Trigonal InB3Sb4 from first principles

This crystal was derived from InGa3Sb4 (R3m; itself made from GaSb by substitution) by replacing Ga by B.

Method
We optimised the atoms and lattice with plane-wave LDA, keeping the symmetry. For comparison we relaxed it with the machine-learned potential PET-OMat-S and r2SCAN.

Computing times, on virtual CPUs of a shared Intel Xeon (Granite Rapids) server
Method | k-points | One run
LDA | 12×12×12 | 3.6 min on 2 CPUs
r2SCAN | 12×12×12 | 3.2 min on 2 CPUs
HSEsol | 6×6×6 | 3.6 min on 4 CPUs
PET-OMat-S | n/a | under 1 s on 1 CPU
One run is the wall time to compute the 8-atom cell from scratch, at fixed geometry with those k-points, plus any analysis of its bands, orbitals and charges, which differs between methods.

An atom moved by 1.1 Å as the cell relaxed, so its bonds may not be those that it was built with. The cell's proportions changed by 28% as it relaxed. A machine-learned potential finds that this structure, once disturbed, distorts and gains at least 30 meV per atom. The density of states is a broadened average over interpolated bands, and can be 20% or more from the value at the Fermi level itself.

Properties
Method | Formation energy (eV/atom) | Volume per atom (Å³) | Density of states at E_F (states/eV per atom) | Highest phonon at Γ (cm⁻¹)
LDA | 0.404 | 20.82 | 0.30 | 603
PET-OMat-S | 0.388 | 22.18 | n/a | 610
r2SCAN | 0.355 | 22.46 | 0.29 | n/a

It has no band gap in LDA, and the states at the Fermi level are mainly Sb p and B p.

Stability
At 0 K, LDA finds no imaginary vibration at the zone centre, though PET-OMat-S finds almost no stiffness against one strain. In LDA it is unstable against its elements.

Structure
data_InB3Sb4
_symmetry_space_group_name_H-M 'R3m'
_symmetry_Int_Tables_number 160
_cell_length_a 3.586
_cell_length_b 3.586
_cell_length_c 44.878
_cell_angle_alpha 90
_cell_angle_beta 90
_cell_angle_gamma 120
loop_
_atom_site_label
_atom_site_fract_x
_atom_site_fract_y
_atom_site_fract_z
B1 0 0 0.7653
B2 0 0 0.4995
B3 0 0 0.2333
In1 0 0 0.9855
Sb1 0 0 0.7154
Sb2 0 0 0.4494
Sb3 0 0 0.1836
Sb4 0 0 0.9181